Relaxed structures: VW8

Shear strain was applied to VW8 between [100] and [001]. The strain is the decrease of the right angle between them, in hundredths of a radian. Only the atoms relaxed in the strained cells.

VW8 (I4/mmm), relaxed in BEEF-vdW (VASP):
{"group": "I4/mmm", "cell": {"a": 9.502, "c": 3.169}, "sites": [["V", "2a", 0, 0, 0], ["W", "8h", 0.1651, 0.1651, 0.5], ["W", "8i", 0, 0.3321, 0]]}

VW8 (I4/mmm), +1.8% shear strain between [100] and [001], relaxed in r2SCAN (VASP):
{"group": "C2/m", "cell": {"a": 9.916, "b": 9.458, "c": 3.153, "beta": 107.51}, "sites": [["V", "2a", 0, 0, 0], ["W", "4g", 0, 0.332, 0], ["W", "4i", 0.168, 0.5, 0.668], ["W", "8j", 0.1652, 0.1652, 0.6656]]}

VW8 (I4/mmm), +1.8% shear strain between [100] and [001], relaxed in PBEsol (GPAW):
{"group": "C2/m", "cell": {"a": 9.857, "b": 9.401, "c": 3.137, "beta": 107.52}, "sites": [["V", "2a", 0, 0, 0], ["W", "4g", 0, 0.332, 0], ["W", "4i", 0.168, 0.5, 0.668], ["W", "8j", 0.1652, 0.1652, 0.6656]]}

VW8 (I4/mmm), +1.8% shear strain between [100] and [001], relaxed in BEEF-vdW (VASP):
{"group": "C2/m", "cell": {"a": 9.962, "b": 9.502, "c": 3.169, "beta": 107.51}, "sites": [["V", "2a", 0, 0, 0], ["W", "4g", 0, 0.3321, 0], ["W", "4i", 0.1679, 0.5, 0.6679], ["W", "8j", 0.1651, 0.1651, 0.6655]]}

VW8 (I4/mmm), +3.6% shear strain between [100] and [001], relaxed in r2SCAN (VASP):
{"group": "C2/m", "cell": {"a": 9.863, "b": 9.458, "c": 3.154, "beta": 106.57}, "sites": [["V", "2a", 0, 0, 0], ["W", "4g", 0, 0.3321, 0], ["W", "4i", 0.168, 0.5, 0.668], ["W", "8j", 0.1652, 0.1652, 0.666]]}

VW8 (I4/mmm), +3.6% shear strain between [100] and [001], relaxed in PBEsol (GPAW):
{"group": "C2/m", "cell": {"a": 9.805, "b": 9.401, "c": 3.137, "beta": 106.58}, "sites": [["V", "2a", 0, 0, 0], ["W", "4g", 0, 0.3321, 0], ["W", "4i", 0.1679, 0.5, 0.668], ["W", "8j", 0.1652, 0.1652, 0.6659]]}

VW8 (I4/mmm), +3.6% shear strain between [100] and [001], relaxed in BEEF-vdW (VASP):
{"group": "C2/m", "cell": {"a": 9.909, "b": 9.502, "c": 3.169, "beta": 106.58}, "sites": [["V", "2a", 0, 0, 0], ["W", "4g", 0, 0.3321, 0], ["W", "4i", 0.1679, 0.5, 0.6679], ["W", "8j", 0.1651, 0.1651, 0.6658]]}

VW8 (I4/mmm), +5.4% shear strain between [100] and [001], relaxed in r2SCAN (VASP):
{"group": "C2/m", "cell": {"a": 9.811, "b": 9.458, "c": 3.154, "beta": 105.63}, "sites": [["V", "2a", 0, 0, 0], ["W", "4g", 0, 0.3321, 0], ["W", "4i", 0.168, 0.5, 0.668], ["W", "8j", 0.1652, 0.1652, 0.6663]]}

VW8 (I4/mmm), +5.4% shear strain between [100] and [001], relaxed in PBEsol (GPAW):
{"group": "C2/m", "cell": {"a": 9.752, "b": 9.401, "c": 3.138, "beta": 105.65}, "sites": [["V", "2a", 0, 0, 0], ["W", "4g", 0, 0.3321, 0], ["W", "4i", 0.1679, 0.5, 0.668], ["W", "8j", 0.1652, 0.1652, 0.6663]]}

VW8 (I4/mmm), +5.4% shear strain between [100] and [001], relaxed in BEEF-vdW (VASP):
{"group": "C2/m", "cell": {"a": 9.856, "b": 9.502, "c": 3.17, "beta": 105.64}, "sites": [["V", "2a", 0, 0, 0], ["W", "4g", 0, 0.3321, 0], ["W", "4i", 0.1679, 0.5, 0.6679], ["W", "8j", 0.1651, 0.1651, 0.6661]]}
